Relaxed structures: Nb2Fe3Co

In Nb2Fe3Co, every Fe atom was replaced by Cr, Ni or Ru. Each began in the structure of Nb2Fe3Co, and the atoms and the lattice relaxed within its symmetry.

Nb2Fe3Co (R-3m), spin-polarized, relaxed in HSE03 (doubtful):
{"group": "R-3m", "cell": {"a": 5.022, "c": 11.751}, "sites": [["Co", "3a", 0, 0, 0], ["Fe", "9d", 0, 0.5, 0.5], ["Nb", "6c", 0, 0, 0.3758]]}

Nb2Cr3Co (R-3m), relaxed in HSE03:
{"group": "R-3m", "cell": {"a": 4.734, "c": 12.224}, "sites": [["Co", "3a", 0, 0, 0], ["Cr", "9d", 0, 0.5, 0.5], ["Nb", "6c", 0, 0, 0.3743]]}

Nb2Ni3Co (R-3m), relaxed in PBEsol:
{"group": "R-3m", "cell": {"a": 4.712, "c": 11.661}, "sites": [["Co", "3a", 0, 0, 0], ["Nb", "6c", 0, 0, 0.3746], ["Ni", "9d", 0, 0.5, 0.5]]}

Nb2Ni3Co (R-3m), relaxed in HSE03:
{"group": "R-3m", "cell": {"a": 4.717, "c": 11.743}, "sites": [["Co", "3a", 0, 0, 0], ["Nb", "6c", 0, 0, 0.3738], ["Ni", "9d", 0, 0.5, 0.5]]}

Nb2Ni3Co (R-3m), relaxed in HSE06:
{"group": "R-3m", "cell": {"a": 4.715, "c": 11.729}, "sites": [["Co", "3a", 0, 0, 0], ["Nb", "6c", 0, 0, 0.3737], ["Ni", "9d", 0, 0.5, 0.5]]}

Nb2Ru3Co (R-3m), unstable to distortion according to a learned potential, relaxed in PBEsol:
{"group": "R-3m", "cell": {"a": 5.019, "c": 11.91}, "sites": [["Co", "3a", 0, 0, 0], ["Nb", "6c", 0, 0, 0.3737], ["Ru", "9d", 0, 0.5, 0.5]]}

Nb2Ru3Co (R-3m), unstable to distortion according to a learned potential, relaxed in HSE03:
{"group": "R-3m", "cell": {"a": 5.015, "c": 11.927}, "sites": [["Co", "3a", 0, 0, 0], ["Nb", "6c", 0, 0, 0.3735], ["Ru", "9d", 0, 0.5, 0.5]]}

Nb2Ru3Co (R-3m), unstable to distortion according to a learned potential, relaxed in HSE06:
{"group": "R-3m", "cell": {"a": 5.011, "c": 11.92}, "sites": [["Co", "3a", 0, 0, 0], ["Nb", "6c", 0, 0, 0.3735], ["Ru", "9d", 0, 0.5, 0.5]]}

Nb2Ru3Co (R-3m), held on the lattice of Nb2Fe3Co, relaxed in PBEsol:
{"group": "R-3m", "cell": {"a": 4.685, "c": 11.753}, "sites": [["Co", "3a", 0, 0, 0], ["Nb", "6c", 0, 0, 0.3729], ["Ru", "9d", 0, 0.5, 0.5]]}

Nb2Ru3Co (R-3m), held on the lattice of Nb2Fe3Co, relaxed in HSE03 (doubtful: a control may not isolate what it is meant to, or may not be quite as described):
{"group": "R-3m", "cell": {"a": 5.014, "c": 11.829}, "sites": [["Co", "3a", 0, 0, 0], ["Nb", "6c", 0, 0, 0.3735], ["Ru", "9d", 0, 0.5, 0.5]]}

Nb2Ru3Co (R-3m), held on the lattice of Nb2Fe3Co, relaxed in HSE06 (doubtful: a control may not isolate what it is meant to, or may not be quite as described):
{"group": "R-3m", "cell": {"a": 5.027, "c": 11.8}, "sites": [["Co", "3a", 0, 0, 0], ["Nb", "6c", 0, 0, 0.3736], ["Ru", "9d", 0, 0.5, 0.5]]}
